Relaxed structures: Ti2Nb2CoRu3

Biaxial strain was applied to Ti2Nb2CoRu3 in the (100) plane. Positive strain is tensile. Indices refer to the conventional cell of the ordered crystal (Fmmm). On the tetragonal axes of the simpler crystal in which Co and Ru aren't told apart, (100) is of the type {001}. The atoms and the rest of the lattice relaxed, so that the only stress is the imposed one.

Ti2Nb2CoRu3 (Fmmm), relaxed in PBEsol (Quantum ESPRESSO) (doubtful):
{"group": "Fmmm", "cell": {"a": 6.14, "b": 8.652, "c": 8.727}, "sites": [["Co", "4b", 0, 0, 0.5], ["Nb", "8e", 0.25, 0.25, 0], ["Ru", "4a", 0, 0, 0], ["Ru", "8c", 0, 0.25, 0.25], ["Ti", "8d", 0.25, 0, 0.25]]}

Ti2Nb2CoRu3 (Fmmm), -0.75% biaxial strain in the (100) plane, relaxed in PBEsol (Quantum ESPRESSO) (doubtful):
{"group": "Fmmm", "cell": {"a": 6.204, "b": 8.587, "c": 8.661}, "sites": [["Co", "4b", 0, 0, 0.5], ["Nb", "8e", 0.25, 0.25, 0], ["Ru", "4a", 0, 0, 0], ["Ru", "8c", 0, 0.25, 0.25], ["Ti", "8d", 0.25, 0, 0.25]]}

Ti2Nb2CoRu3 (Fmmm), -1.5% biaxial strain in the (100) plane, relaxed in PBEsol (Quantum ESPRESSO) (doubtful):
{"group": "Fmmm", "cell": {"a": 6.28, "b": 8.522, "c": 8.596}, "sites": [["Co", "4b", 0, 0, 0.5], ["Nb", "8e", 0.25, 0.25, 0], ["Ru", "4a", 0, 0, 0], ["Ru", "8c", 0, 0.25, 0.25], ["Ti", "8d", 0.25, 0, 0.25]]}

Ti2Nb2CoRu3 (Fmmm), -2.25% biaxial strain in the (100) plane, relaxed in PBEsol (Quantum ESPRESSO) (doubtful):
{"group": "Fmmm", "cell": {"a": 6.359, "b": 8.457, "c": 8.53}, "sites": [["Co", "4b", 0, 0, 0.5], ["Nb", "8e", 0.25, 0.25, 0], ["Ru", "4a", 0, 0, 0], ["Ru", "8c", 0, 0.25, 0.25], ["Ti", "8d", 0.25, 0, 0.25]]}

Ti2Nb2CoRu3 (Fmmm), -2.25% biaxial strain in the (100) plane, other dimensions held, spin-polarized, relaxed in PBEsol (Quantum ESPRESSO) (doubtful):
{"group": "Fmmm", "cell": {"a": 6.14, "b": 8.457, "c": 8.53}, "sites": [["Co", "4b", 0, 0, 0.5], ["Nb", "8e", 0.25, 0.25, 0], ["Ru", "4a", 0, 0, 0], ["Ru", "8c", 0, 0.25, 0.25], ["Ti", "8d", 0.25, 0, 0.25]]}
